Relaxed structures: Nb4Co4Ga2BiSb

In Nb4Co4Ga2BiSb, every Co atom was replaced by Rh or Ir. Each began in the structure of Nb4Co4Ga2BiSb, and the atoms and the lattice relaxed within its symmetry.

Nb4Co4Ga2BiSb (I-4), relaxed in LDA+U (VASP):
{"group": "I-4", "cell": {"a": 5.746, "c": 11.448}, "sites": [["Bi", "2d", 0, 0.5, 0.75], ["Co", "8g", 0.2424, 0.7453, 0.1235], ["Ga", "2a", 0, 0, 0], ["Ga", "2c", 0, 0.5, 0.25], ["Nb", "4e", 0, 0, 0.2426], ["Nb", "4f", 0, 0.5, 0.0089], ["Sb", "2b", 0, 0, 0.5]]}

Nb4Co4Ga2BiSb (I-4), relaxed in mBEEF (VASP):
{"group": "I-4", "cell": {"a": 5.806, "c": 11.568}, "sites": [["Bi", "2d", 0, 0.5, 0.75], ["Co", "8g", 0.2444, 0.7453, 0.1236], ["Ga", "2a", 0, 0, 0], ["Ga", "2c", 0, 0.5, 0.25], ["Nb", "4e", 0, 0, 0.2429], ["Nb", "4f", 0, 0.5, 0.0087], ["Sb", "2b", 0, 0, 0.5]]}

Nb4Co4Ga2BiSb (I-4), relaxed in r2SCAN+rVV10 (our DFT code):
{"group": "I-4", "cell": {"a": 5.835, "c": 11.628}, "sites": [["Bi", "2d", 0, 0.5, 0.75], ["Co", "8g", 0.2434, 0.7454, 0.1236], ["Ga", "2a", 0, 0, 0], ["Ga", "2c", 0, 0.5, 0.25], ["Nb", "4e", 0, 0, 0.2426], ["Nb", "4f", 0, 0.5, 0.0089], ["Sb", "2b", 0, 0, 0.5]]}

Nb4Co4Ga2BiSb (I-4), relaxed in HSEsol (our DFT code):
{"group": "I-4", "cell": {"a": 5.772, "c": 11.511}, "sites": [["Bi", "2d", 0, 0.5, 0.75], ["Co", "8g", 0.2441, 0.7453, 0.1236], ["Ga", "2a", 0, 0, 0], ["Ga", "2c", 0, 0.5, 0.25], ["Nb", "4e", 0, 0, 0.2428], ["Nb", "4f", 0, 0.5, 0.0089], ["Sb", "2b", 0, 0, 0.5]]}

Nb4Rh4Ga2BiSb (I-4), relaxed in PBEsol (our DFT code):
{"group": "I-4", "cell": {"a": 6.064, "c": 12.089}, "sites": [["Bi", "2d", 0, 0.5, 0.75], ["Ga", "2a", 0, 0, 0], ["Ga", "2c", 0, 0.5, 0.25], ["Nb", "4e", 0, 0, 0.2443], ["Nb", "4f", 0, 0.5, 0.0064], ["Rh", "8g", 0.2415, 0.7457, 0.1235], ["Sb", "2b", 0, 0, 0.5]]}

Nb4Rh4Ga2BiSb (I-4), relaxed in r2SCAN (our DFT code):
{"group": "I-4", "cell": {"a": 6.101, "c": 12.165}, "sites": [["Bi", "2d", 0, 0.5, 0.75], ["Ga", "2a", 0, 0, 0], ["Ga", "2c", 0, 0.5, 0.25], ["Nb", "4e", 0, 0, 0.2438], ["Nb", "4f", 0, 0.5, 0.007], ["Rh", "8g", 0.2413, 0.7457, 0.1235], ["Sb", "2b", 0, 0, 0.5]]}

Nb4Rh4Ga2BiSb (I-4), relaxed in r2SCAN+rVV10 (our DFT code):
{"group": "I-4", "cell": {"a": 6.083, "c": 12.127}, "sites": [["Bi", "2d", 0, 0.5, 0.75], ["Ga", "2a", 0, 0, 0], ["Ga", "2c", 0, 0.5, 0.25], ["Nb", "4e", 0, 0, 0.244], ["Nb", "4f", 0, 0.5, 0.0067], ["Rh", "8g", 0.2415, 0.7457, 0.1235], ["Sb", "2b", 0, 0, 0.5]]}

Nb4Rh4Ga2BiSb (I-4), relaxed in HSEsol (our DFT code):
{"group": "I-4", "cell": {"a": 6.027, "c": 12.025}, "sites": [["Bi", "2d", 0, 0.5, 0.75], ["Ga", "2a", 0, 0, 0], ["Ga", "2c", 0, 0.5, 0.25], ["Nb", "4e", 0, 0, 0.2441], ["Nb", "4f", 0, 0.5, 0.0067], ["Rh", "8g", 0.2426, 0.7458, 0.1236], ["Sb", "2b", 0, 0, 0.5]]}

Nb4Ir4Ga2BiSb (I-4), relaxed in LDA+U (VASP):
{"group": "I-4", "cell": {"a": 6.079, "c": 12.129}, "sites": [["Bi", "2d", 0, 0.5, 0.75], ["Ga", "2a", 0, 0, 0], ["Ga", "2c", 0, 0.5, 0.25], ["Ir", "8g", 0.24, 0.7455, 0.1235], ["Nb", "4e", 0, 0, 0.2446], ["Nb", "4f", 0, 0.5, 0.0055], ["Sb", "2b", 0, 0, 0.5]]}

Nb4Ir4Ga2BiSb (I-4), relaxed in mBEEF (VASP):
{"group": "I-4", "cell": {"a": 6.083, "c": 12.156}, "sites": [["Bi", "2d", 0, 0.5, 0.75], ["Ga", "2a", 0, 0, 0], ["Ga", "2c", 0, 0.5, 0.25], ["Ir", "8g", 0.2425, 0.7455, 0.1236], ["Nb", "4e", 0, 0, 0.2443], ["Nb", "4f", 0, 0.5, 0.006], ["Sb", "2b", 0, 0, 0.5]]}

Nb4Ir4Ga2BiSb (I-4), relaxed in HSEsol (our DFT code):
{"group": "I-4", "cell": {"a": 6.073, "c": 12.127}, "sites": [["Bi", "2d", 0, 0.5, 0.75], ["Ga", "2a", 0, 0, 0], ["Ga", "2c", 0, 0.5, 0.25], ["Ir", "8g", 0.2422, 0.7456, 0.1236], ["Nb", "4e", 0, 0, 0.2444], ["Nb", "4f", 0, 0.5, 0.006], ["Sb", "2b", 0, 0, 0.5]]}

Nb4Rh4Ga2BiSb (I-4), held on the lattice of Nb4Co4Ga2BiSb, relaxed in HSE06 (our DFT code):
{"group": "I-4", "cell": {"a": 5.816, "c": 11.602}, "sites": [["Bi", "2d", 0, 0.5, 0.75], ["Ga", "2a", 0, 0, 0], ["Ga", "2c", 0, 0.5, 0.25], ["Nb", "4e", 0, 0, 0.2452], ["Nb", "4f", 0, 0.5, 0.0049], ["Rh", "8g", 0.2421, 0.7461, 0.1236], ["Sb", "2b", 0, 0, 0.5]]}

Nb4Rh4Ga2BiSb (I-4), held on the lattice of Nb4Co4Ga2BiSb, relaxed in PBEsol (our DFT code):
{"group": "I-4", "cell": {"a": 5.819, "c": 11.596}, "sites": [["Bi", "2d", 0, 0.5, 0.75], ["Ga", "2a", 0, 0, 0], ["Ga", "2c", 0, 0.5, 0.25], ["Nb", "4e", 0, 0, 0.2456], ["Nb", "4f", 0, 0.5, 0.0044], ["Rh", "8g", 0.241, 0.746, 0.1235], ["Sb", "2b", 0, 0, 0.5]]}

Nb4Rh4Ga2BiSb (I-4), held on the lattice of Nb4Co4Ga2BiSb, relaxed in r2SCAN (our DFT code):
{"group": "I-4", "cell": {"a": 5.852, "c": 11.663}, "sites": [["Bi", "2d", 0, 0.5, 0.75], ["Ga", "2a", 0, 0, 0], ["Ga", "2c", 0, 0.5, 0.25], ["Nb", "4e", 0, 0, 0.2452], ["Nb", "4f", 0, 0.5, 0.0048], ["Rh", "8g", 0.2412, 0.746, 0.1235], ["Sb", "2b", 0, 0, 0.5]]}

Nb4Rh4Ga2BiSb (I-4), held on the lattice of Nb4Co4Ga2BiSb, relaxed in r2SCAN+rVV10 (our DFT code):
{"group": "I-4", "cell": {"a": 5.835, "c": 11.628}, "sites": [["Bi", "2d", 0, 0.5, 0.75], ["Ga", "2a", 0, 0, 0], ["Ga", "2c", 0, 0.5, 0.25], ["Nb", "4e", 0, 0, 0.2453], ["Nb", "4f", 0, 0.5, 0.0047], ["Rh", "8g", 0.2412, 0.746, 0.1235], ["Sb", "2b", 0, 0, 0.5]]}

Nb4Rh4Ga2BiSb (I-4), held on the lattice of Nb4Co4Ga2BiSb, relaxed in HSEsol (our DFT code):
{"group": "I-4", "cell": {"a": 5.772, "c": 11.511}, "sites": [["Bi", "2d", 0, 0.5, 0.75], ["Ga", "2a", 0, 0, 0], ["Ga", "2c", 0, 0.5, 0.25], ["Nb", "4e", 0, 0, 0.2454], ["Nb", "4f", 0, 0.5, 0.0046], ["Rh", "8g", 0.2419, 0.7461, 0.1236], ["Sb", "2b", 0, 0, 0.5]]}
